Relaxed structures: Sn6SiO8

Hydrostatic pressure was applied to Sn6SiO8. The atoms and the lattice relaxed at each pressure.

Sn6SiO8 (F-43m), relaxed in MS0 (VASP):
{"group": "F-43m", "cell": {"a": 10.283}, "sites": [["O", "16e", 0.1052, 0.1052, 0.1052], ["O", "16e", 0.1574, 0.1574, 0.8426], ["Si", "4d", 0.25, 0.25, 0.75], ["Sn", "24f", 0, 0, 0.2436]]}

Sn6SiO8 (F-43m), at 2.5 GPa, relaxed in HSE06 (our DFT code):
{"group": "F-43m", "cell": {"a": 10.197}, "sites": [["O", "16e", 0.1056, 0.1056, 0.1056], ["O", "16e", 0.1572, 0.1572, 0.8428], ["Si", "4d", 0.25, 0.25, 0.75], ["Sn", "24f", 0, 0, 0.2436]]}

Sn6SiO8 (F-43m), at 2.5 GPa, relaxed in PBEsol (our DFT code):
{"group": "F-43m", "cell": {"a": 10.117}, "sites": [["O", "16e", 0.1084, 0.1084, 0.1084], ["O", "16e", 0.1562, 0.1562, 0.8438], ["Si", "4d", 0.25, 0.25, 0.75], ["Sn", "24f", 0, 0, 0.2465]]}

Sn6SiO8 (F-43m), at 2.5 GPa, relaxed in r2SCAN (our DFT code):
{"group": "F-43m", "cell": {"a": 10.181}, "sites": [["O", "16e", 0.106, 0.106, 0.106], ["O", "16e", 0.157, 0.157, 0.843], ["Si", "4d", 0.25, 0.25, 0.75], ["Sn", "24f", 0, 0, 0.2444]]}

Sn6SiO8 (F-43m), at 2.5 GPa, relaxed in MS0 (VASP):
{"group": "F-43m", "cell": {"a": 10.106}, "sites": [["O", "16e", 0.1077, 0.1077, 0.1077], ["O", "16e", 0.1564, 0.1564, 0.8436], ["Si", "4d", 0.25, 0.25, 0.75], ["Sn", "24f", 0, 0, 0.2474]]}

Sn6SiO8 (F-43m), at 2.5 GPa, relaxed in HISS (our DFT code):
{"group": "F-43m", "cell": {"a": 10.163}, "sites": [["O", "16e", 0.1044, 0.1044, 0.1044], ["O", "16e", 0.1573, 0.1573, 0.8427], ["Si", "4d", 0.25, 0.25, 0.75], ["Sn", "24f", 0, 0, 0.243]]}

Sn6SiO8 (F-43m), at 5 GPa, relaxed in HSE06 (our DFT code):
{"group": "F-43m", "cell": {"a": 10.055}, "sites": [["O", "16e", 0.1076, 0.1076, 0.1076], ["O", "16e", 0.1564, 0.1564, 0.8436], ["Si", "4d", 0.25, 0.25, 0.75], ["Sn", "24f", 0, 0, 0.2463]]}

Sn6SiO8 (F-43m), at 5 GPa, relaxed in PBEsol (our DFT code):
{"group": "F-43m", "cell": {"a": 9.977}, "sites": [["O", "16e", 0.1106, 0.1106, 0.1106], ["O", "16e", 0.1554, 0.1554, 0.8446], ["Si", "4d", 0.25, 0.25, 0.75], ["Sn", "24f", 0, 0, 0.2492]]}

Sn6SiO8 (F-43m), at 5 GPa, relaxed in r2SCAN (our DFT code):
{"group": "F-43m", "cell": {"a": 10.041}, "sites": [["O", "16e", 0.1081, 0.1081, 0.1081], ["O", "16e", 0.1562, 0.1562, 0.8438], ["Si", "4d", 0.25, 0.25, 0.75], ["Sn", "24f", 0, 0, 0.2471]]}

Sn6SiO8 (F-43m), at 5 GPa, relaxed in MS0 (VASP):
{"group": "F-43m", "cell": {"a": 9.982}, "sites": [["O", "16e", 0.1096, 0.1096, 0.1096], ["O", "16e", 0.1557, 0.1557, 0.8443], ["Si", "4d", 0.25, 0.25, 0.75], ["Sn", "24f", 0, 0, 0.2496]]}

Sn6SiO8 (F-43m), at 5 GPa, relaxed in HISS (our DFT code):
{"group": "F-43m", "cell": {"a": 10.031}, "sites": [["O", "16e", 0.1063, 0.1063, 0.1063], ["O", "16e", 0.1565, 0.1565, 0.8435], ["Si", "4d", 0.25, 0.25, 0.75], ["Sn", "24f", 0, 0, 0.2454]]}

Sn6SiO8 (F-43m), at 7.5 GPa, relaxed in HSE06 (our DFT code):
{"group": "F-43m", "cell": {"a": 9.938}, "sites": [["O", "16e", 0.1094, 0.1094, 0.1094], ["O", "16e", 0.1557, 0.1557, 0.8443], ["Si", "4d", 0.25, 0.25, 0.75], ["Sn", "24f", 0, 0, 0.2485]]}

Sn6SiO8 (F-43m), at 7.5 GPa, relaxed in PBEsol (our DFT code):
{"group": "F-43m", "cell": {"a": 9.865}, "sites": [["O", "16e", 0.1125, 0.1125, 0.1125], ["O", "16e", 0.1547, 0.1547, 0.8453], ["Si", "4d", 0.25, 0.25, 0.75], ["Sn", "24f", 0, 0, 0.2512]]}

Sn6SiO8 (F-43m), at 7.5 GPa, relaxed in r2SCAN (our DFT code):
{"group": "F-43m", "cell": {"a": 9.925}, "sites": [["O", "16e", 0.11, 0.11, 0.11], ["O", "16e", 0.1555, 0.1555, 0.8445], ["Si", "4d", 0.25, 0.25, 0.75], ["Sn", "24f", 0, 0, 0.2492]]}

Sn6SiO8 (F-43m), at 7.5 GPa, relaxed in MS0 (VASP):
{"group": "F-43m", "cell": {"a": 9.872}, "sites": [["O", "16e", 0.1114, 0.1114, 0.1114], ["O", "16e", 0.1551, 0.1551, 0.8449], ["Si", "4d", 0.25, 0.25, 0.75], ["Sn", "24f", 0, 0, 0.2515]]}

Sn6SiO8 (F-43m), at 7.5 GPa, relaxed in HISS (our DFT code):
{"group": "F-43m", "cell": {"a": 9.92}, "sites": [["O", "16e", 0.1079, 0.1079, 0.1079], ["O", "16e", 0.1559, 0.1559, 0.8441], ["Si", "4d", 0.25, 0.25, 0.75], ["Sn", "24f", 0, 0, 0.2475]]}

Sn6SiO8 (F-43m), at 10 GPa, relaxed in HSE06 (our DFT code):
{"group": "F-43m", "cell": {"a": 9.839}, "sites": [["O", "16e", 0.1111, 0.1111, 0.1111], ["O", "16e", 0.1551, 0.1551, 0.8449], ["Si", "4d", 0.25, 0.25, 0.75], ["Sn", "24f", 0, 0, 0.2502]]}

Sn6SiO8 (F-43m), at 10 GPa, relaxed in PBEsol (our DFT code):
{"group": "F-43m", "cell": {"a": 9.768}, "sites": [["O", "16e", 0.1142, 0.1142, 0.1142], ["O", "16e", 0.1542, 0.1542, 0.8458], ["Si", "4d", 0.25, 0.25, 0.75], ["Sn", "24f", 0, 0, 0.253]]}

Sn6SiO8 (F-43m), at 10 GPa, relaxed in r2SCAN (our DFT code):
{"group": "F-43m", "cell": {"a": 9.826}, "sites": [["O", "16e", 0.1117, 0.1117, 0.1117], ["O", "16e", 0.155, 0.155, 0.845], ["Si", "4d", 0.25, 0.25, 0.75], ["Sn", "24f", 0, 0, 0.251]]}

Sn6SiO8 (F-43m), at 10 GPa, relaxed in MS0 (VASP):
{"group": "F-43m", "cell": {"a": 9.774}, "sites": [["O", "16e", 0.1131, 0.1131, 0.1131], ["O", "16e", 0.1545, 0.1545, 0.8455], ["Si", "4d", 0.25, 0.25, 0.75], ["Sn", "24f", 0, 0, 0.2533]]}

Sn6SiO8 (F-43m), at 10 GPa, relaxed in HISS (our DFT code):
{"group": "F-43m", "cell": {"a": 9.825}, "sites": [["O", "16e", 0.1094, 0.1094, 0.1094], ["O", "16e", 0.1554, 0.1554, 0.8446], ["Si", "4d", 0.25, 0.25, 0.75], ["Sn", "24f", 0, 0, 0.2492]]}
